Crystal record: Cd7S4Te3 (R3m)

Cd7S4Te3 was modelled from Zn7S4Te3 (R3m; itself made from ZnS by substitution) by replacing Zn by Cd.

r2SCAN: meta-GGA DFT, gave the structure
HSE06: hybrid DFT, at the r2SCAN geometry

Computing times, on virtual CPUs of a shared AMD EPYC server
Method | k-points | One run
r2SCAN | 7×7×7 | 2.7 min on 4 CPUs
r2SCAN+rVV10 | 7×7×7 | 91 s on 2 CPUs
HISS | 4×4×4 | 53 s on 8 CPUs
HSE06 | 4×4×4 | 86 s on 8 CPUs
One run is the wall time to compute the 14-atom cell from scratch, at fixed geometry with those k-points, plus any analysis of its bands, orbitals and charges, which differs between methods. Semilocal runs correct the energies, forces and stresses of HSE06 for a coarse k-mesh, and a single run's time leaves them out.

Spin-orbit coupling is left out of the properties listed below, though the crystal holds Te. The formation energy's elemental references include the S8 molecule. For the thermal conductivity, force constants were fitted to randomly displaced supercells, with k-meshes of their own, for the phonons' Boltzmann equation with three-phonon, four-phonon and isotope scattering. The crystal is perfect, ordered and at its 0 K volume, and conduction and scattering by electrons are left out. With r2SCAN or PBEsol, half of about 90 measured crystals came within a fifth and nine in ten within a factor of 2, not counting the softest and most anharmonic, for which no value is given. Heat that tunnels between modes is added, by Wigner's formula. Where a gap was too narrow for Born charges, long-range dipole forces are left out, which in tests changed a value by up to about 10%. A random alloy can conduct several times less than an ordered one, and tens of times less if its masses differ widely. A learned potential lacks long-range dipole forces, and is typically 10 to 25% from DFT. The HSE06 k-mesh is coarse, which can put its gap about 0.1 eV off.

Property | r2SCAN | HSE06
Band gap (eV) | 0.24 | 0.64
Formation energy (eV/atom) | −0.667 | n/a
Volume per atom (Å³) | 29.33 | n/a
Mean lattice thermal conductivity at 300 K (W/(m K)) | 2.97 | n/a

The r2SCAN gap is so narrow that the bands may be crossed or inverted. The hybrid HISS in a DFT program disagrees on the band gap, giving 0.93 eV. PBEsol in a DFT program disagrees on the formation energy, giving −0.487 eV/atom.

At 0 K, r2SCAN finds no imaginary vibration at the zone centre.

The crystal is trigonal (R3m). Its primitive cell in extended XYZ format, in Å:
14
Lattice="2.1789 3.7739 0 -2.1789 3.7739 0 0 -2.5159 24.9712" pbc="T T T"
S 0 5.032 21.803
S 0 0 18.547
S 0 2.516 15.291
S 0 5.032 12.034
Cd 0 5.032 24.34
Cd 0 0 21.098
Cd 0 2.516 17.841
Cd 0 5.032 14.585
Cd 0 0 11.317
Cd 0 2.516 7.319
Cd 0 5.032 3.343
Te 0 0 8.483
Te 0 2.516 4.509
Te 0 5.032 0.533